Relaxed structures: In3Ga3P5As

A uniaxial stress strained In3Ga3P5As along [1-100]. Positive strain is tensile. Indices refer to the conventional cell of the ordered crystal (P3m1). The atoms and the rest of the lattice relaxed, so that the only stress is the imposed one.

In3Ga3P5As (P3m1), -2% uniaxial strain along [1-100], relaxed in r2SCAN (VASP):
{"group": "Cm", "cell": {"a": 6.857, "b": 4.067, "c": 19.919, "beta": 90.52}, "sites": [["As", "2a", 0.1659, 0.5, 0.0339], ["Ga", "2a", 0.001, 0, 0.9928], ["Ga", "2a", 0.167, 0.5, 0.6622], ["Ga", "2a", 0.4996, 0.5, 0.5067], ["In", "2a", 0.1684, 0.5, 0.1661], ["In", "2a", 0.3348, 0, 0.3412], ["In", "2a", 0.3353, 0, 0.8273], ["P", "2a", 0.1651, 0.5, 0.5435], ["P", "2a", 0.3324, 0, 0.2138], ["P", "2a", 0.3325, 0, 0.6991], ["P", "2a", 0.4987, 0.5, 0.3886], ["P", "2a", 0.4993, 0.5, 0.8748]]}

In3Ga3P5As (P3m1), -2% uniaxial strain along [1-100], relaxed in PBEsol (VASP):
{"group": "Cm", "cell": {"a": 6.833, "b": 4.054, "c": 19.856, "beta": 90.52}, "sites": [["As", "2a", 0.1655, 0.5, 0.034], ["Ga", "2a", 0.0004, 0, 0.507], ["Ga", "2a", 0.0008, 0, 0.9926], ["Ga", "2a", 0.1669, 0.5, 0.6623], ["In", "2a", 0.1684, 0.5, 0.1662], ["In", "2a", 0.335, 0, 0.3413], ["In", "2a", 0.3351, 0, 0.827], ["P", "2a", 0.1656, 0.5, 0.5435], ["P", "2a", 0.3322, 0, 0.6989], ["P", "2a", 0.3323, 0, 0.214], ["P", "2a", 0.4988, 0.5, 0.3887], ["P", "2a", 0.4989, 0.5, 0.8745]]}

In3Ga3P5As (P3m1), -1% uniaxial strain along [1-100], relaxed in r2SCAN (VASP):
{"group": "Cm", "cell": {"a": 6.927, "b": 4.052, "c": 19.888, "beta": 90.25}, "sites": [["As", "2a", 0.1662, 0.5, 0.0339], ["Ga", "2a", 0.0003, 0, 0.9929], ["Ga", "2a", 0.1673, 0.5, 0.6623], ["Ga", "2a", 0.4995, 0.5, 0.5067], ["In", "2a", 0.1675, 0.5, 0.1663], ["In", "2a", 0.334, 0, 0.3414], ["In", "2a", 0.3343, 0, 0.8275], ["P", "2a", 0.1657, 0.5, 0.5433], ["P", "2a", 0.3328, 0, 0.2137], ["P", "2a", 0.3334, 0, 0.699], ["P", "2a", 0.4993, 0.5, 0.3884], ["P", "2a", 0.4997, 0.5, 0.8747]]}

In3Ga3P5As (P3m1), -1% uniaxial strain along [1-100], relaxed in PBEsol (VASP):
{"group": "Cm", "cell": {"a": 6.903, "b": 4.039, "c": 19.823, "beta": 90.25}, "sites": [["As", "2a", 0.1661, 0.5, 0.0339], ["Ga", "2a", 0.0002, 0, 0.507], ["Ga", "2a", 0.0004, 0, 0.9927], ["Ga", "2a", 0.1667, 0.5, 0.6624], ["In", "2a", 0.1675, 0.5, 0.1664], ["In", "2a", 0.3342, 0, 0.8272], ["In", "2a", 0.3342, 0, 0.3414], ["P", "2a", 0.1662, 0.5, 0.5433], ["P", "2a", 0.3328, 0, 0.6989], ["P", "2a", 0.3328, 0, 0.2139], ["P", "2a", 0.4995, 0.5, 0.3885], ["P", "2a", 0.4995, 0.5, 0.8744]]}

In3Ga3P5As (P3m1), +1% uniaxial strain along [1-100], relaxed in r2SCAN (VASP):
{"group": "Cm", "cell": {"a": 7.067, "b": 4.026, "c": 19.822, "beta": 90.23}, "sites": [["As", "2a", 0.3329, 0, 0.0337], ["Ga", "2a", 0.0003, 0, 0.9931], ["Ga", "2a", 0.3334, 0, 0.6625], ["Ga", "2a", 0.4997, 0.5, 0.5068], ["In", "2a", 0.1675, 0.5, 0.8279], ["In", "2a", 0.1675, 0.5, 0.3416], ["In", "2a", 0.3343, 0, 0.1667], ["P", "2a", 0.1663, 0.5, 0.6989], ["P", "2a", 0.1664, 0.5, 0.2134], ["P", "2a", 0.3326, 0, 0.5431], ["P", "2a", 0.4995, 0.5, 0.388], ["P", "2a", 0.4995, 0.5, 0.8744]]}

In3Ga3P5As (P3m1), +1% uniaxial strain along [1-100], relaxed in PBEsol (VASP):
{"group": "Cm", "cell": {"a": 7.042, "b": 4.013, "c": 19.753, "beta": 90.24}, "sites": [["As", "2a", 0.3329, 0, 0.0337], ["Ga", "2a", 0.0001, 0, 0.5071], ["Ga", "2a", 0.0004, 0, 0.993], ["Ga", "2a", 0.3333, 0, 0.6626], ["In", "2a", 0.1674, 0.5, 0.8276], ["In", "2a", 0.1675, 0.5, 0.3417], ["In", "2a", 0.3342, 0, 0.1668], ["P", "2a", 0.1661, 0.5, 0.6987], ["P", "2a", 0.1663, 0.5, 0.2135], ["P", "2a", 0.3328, 0, 0.5431], ["P", "2a", 0.4995, 0.5, 0.8741], ["P", "2a", 0.4995, 0.5, 0.3881]]}

In3Ga3P5As (P3m1), +2% uniaxial strain along [1-100], relaxed in r2SCAN (VASP):
{"group": "Cm", "cell": {"a": 7.137, "b": 4.014, "c": 19.787, "beta": 90.45}, "sites": [["As", "2a", 0.3322, 0, 0.0336], ["Ga", "2a", 0.0002, 0, 0.9932], ["Ga", "2a", 0.3332, 0, 0.6625], ["Ga", "2a", 0.4996, 0.5, 0.5068], ["In", "2a", 0.1683, 0.5, 0.3418], ["In", "2a", 0.1685, 0.5, 0.8281], ["In", "2a", 0.3353, 0, 0.1669], ["P", "2a", 0.1658, 0.5, 0.6988], ["P", "2a", 0.1662, 0.5, 0.2133], ["P", "2a", 0.3322, 0, 0.543], ["P", "2a", 0.4991, 0.5, 0.3878], ["P", "2a", 0.4994, 0.5, 0.8743]]}

In3Ga3P5As (P3m1), +2% uniaxial strain along [1-100], relaxed in PBEsol (VASP):
{"group": "Cm", "cell": {"a": 7.112, "b": 4.0, "c": 19.714, "beta": 90.47}, "sites": [["As", "2a", 0.3324, 0, 0.0336], ["Ga", "2a", 0.0001, 0, 0.5071], ["Ga", "2a", 0.0007, 0, 0.9931], ["Ga", "2a", 0.3333, 0, 0.6627], ["In", "2a", 0.1681, 0.5, 0.3418], ["In", "2a", 0.1683, 0.5, 0.8278], ["In", "2a", 0.335, 0, 0.167], ["P", "2a", 0.1657, 0.5, 0.6986], ["P", "2a", 0.1658, 0.5, 0.2134], ["P", "2a", 0.3324, 0, 0.543], ["P", "2a", 0.499, 0.5, 0.3879], ["P", "2a", 0.4991, 0.5, 0.874]]}

In3Ga3P5As (P3m1), +2% uniaxial strain along [1-100], other dimensions held, relaxed in r2SCAN (VASP):
{"group": "Cm", "cell": {"a": 7.137, "b": 4.04, "c": 19.835, "beta": 90.0}, "sites": [["As", "2a", 0.332, 0, 0.9664], ["Ga", "2a", 0, 0, 0.0068], ["Ga", "2a", 0.333, 0, 0.3375], ["Ga", "2a", 0.5, 0.5, 0.4933], ["In", "2a", 0.1682, 0.5, 0.1718], ["In", "2a", 0.1688, 0.5, 0.6582], ["In", "2a", 0.335, 0, 0.833], ["P", "2a", 0.1656, 0.5, 0.3011], ["P", "2a", 0.166, 0.5, 0.7868], ["P", "2a", 0.3326, 0, 0.457], ["P", "2a", 0.4992, 0.5, 0.1258], ["P", "2a", 0.4997, 0.5, 0.6123]]}

In3Ga3P5As (P3m1), +2% uniaxial strain along [1-100], other dimensions held, relaxed in PBEsol (VASP):
{"group": "Cm", "cell": {"a": 7.112, "b": 4.026, "c": 19.788, "beta": 90.0}, "sites": [["As", "2a", 0.332, 0, 0.9663], ["Ga", "2a", 0.0003, 0, 0.007], ["Ga", "2a", 0.0004, 0, 0.493], ["Ga", "2a", 0.333, 0, 0.3373], ["In", "2a", 0.1681, 0.5, 0.1722], ["In", "2a", 0.1687, 0.5, 0.6582], ["In", "2a", 0.3349, 0, 0.833], ["P", "2a", 0.1655, 0.5, 0.3012], ["P", "2a", 0.1659, 0.5, 0.7866], ["P", "2a", 0.3327, 0, 0.457], ["P", "2a", 0.499, 0.5, 0.126], ["P", "2a", 0.4996, 0.5, 0.6122]]}
